Relaxed structures: RuCuZn2

Films of RuCuZn2 with (110) faces were cut to different thicknesses. Each has the bulk's composition, and bare surfaces. The in-plane lattice was held at the bulk's, and all atoms relaxed.

The (110) surface of RuCuZn2 (Fm-3m), 4.2 Å film, relaxed in r2SCAN:
8
Lattice="4.1754 0 0 0 5.9049 0 0 0 15.0832" pbc="T T F"
Zn 0 1.61 6.248
Zn 0 4.295 6.248
Cu 2.088 0 6.58
Ru 2.088 2.952 6.915
Ru 0 0 8.168
Cu 0 2.952 8.503
Zn 2.088 1.343 8.835
Zn 2.088 4.562 8.835

The (110) surface of RuCuZn2 (Fm-3m), 4.2 Å film, relaxed in PBEsol:
8
Lattice="4.1602 0 0 0 5.8834 0 0 0 15.0832" pbc="T T F"
Zn 0 1.598 6.244
Zn 0 4.285 6.244
Cu 2.08 0 6.596
Ru 2.08 2.942 6.912
Ru 0 0 8.171
Cu 0 2.942 8.487
Zn 2.08 1.343 8.839
Zn 2.08 4.54 8.839

The (110) surface of RuCuZn2 (Fm-3m), 6.2 Å film, relaxed in r2SCAN:
12
Lattice="4.1754 0 0 0 5.9049 0 0 0 17.1665" pbc="T T F"
Zn 0 1.487 6.413
Zn 0 4.418 6.413
Ru 2.088 2.952 6.536
Cu 2.088 0 6.645
Ru 0 0 8.583
Zn 2.088 1.539 8.583
Cu 0 2.952 8.583
Zn 2.088 4.366 8.583
Cu 2.088 0 10.522
Ru 2.088 2.952 10.63
Zn 0 1.487 10.754
Zn 0 4.418 10.754

The (110) surface of RuCuZn2 (Fm-3m), 6.2 Å film, relaxed in PBEsol:
12
Lattice="4.1602 0 0 0 5.8834 0 0 0 17.1665" pbc="T T F"
Zn 0 1.479 6.409
Zn 0 4.405 6.409
Cu 2.08 0 6.649
Ru 2.08 2.942 6.551
Ru 0 0 8.583
Zn 2.08 1.525 8.583
Cu 0 2.942 8.583
Zn 2.08 4.359 8.583
Cu 2.08 0 10.517
Ru 2.08 2.942 10.615
Zn 0 1.479 10.757
Zn 0 4.405 10.757

The (110) surface of RuCuZn2 (Fm-3m), 8.3 Å film, relaxed in r2SCAN:
16
Lattice="4.1754 0 0 0 5.9049 0 0 0 19.2497" pbc="T T F"
Zn 0 1.537 6.313
Zn 0 4.368 6.313
Cu 2.088 0 6.667
Ru 2.088 2.952 6.67
Ru 0 0 8.364
Cu 0 2.952 8.513
Zn 2.088 1.504 8.723
Zn 2.088 4.401 8.723
Zn 0 1.448 10.527
Zn 0 4.456 10.527
Cu 2.088 0 10.736
Ru 2.088 2.952 10.885
Ru 0 0 12.58
Cu 0 2.952 12.582
Zn 2.088 1.415 12.937
Zn 2.088 4.49 12.937

The (110) surface of RuCuZn2 (Fm-3m), 8.3 Å film, relaxed in PBEsol:
16
Lattice="4.1602 0 0 0 5.8834 0 0 0 19.2497" pbc="T T F"
Zn 0 1.529 6.307
Zn 0 4.355 6.307
Cu 2.08 0 6.685
Ru 2.08 2.942 6.69
Ru 0 0 8.362
Cu 0 2.942 8.501
Zn 2.08 1.495 8.736
Zn 2.08 4.389 8.736
Zn 0 1.447 10.513
Zn 0 4.436 10.513
Cu 2.08 0 10.749
Ru 2.08 2.942 10.888
Ru 0 0 12.559
Cu 0 2.942 12.565
Zn 2.08 1.413 12.942
Zn 2.08 4.47 12.942
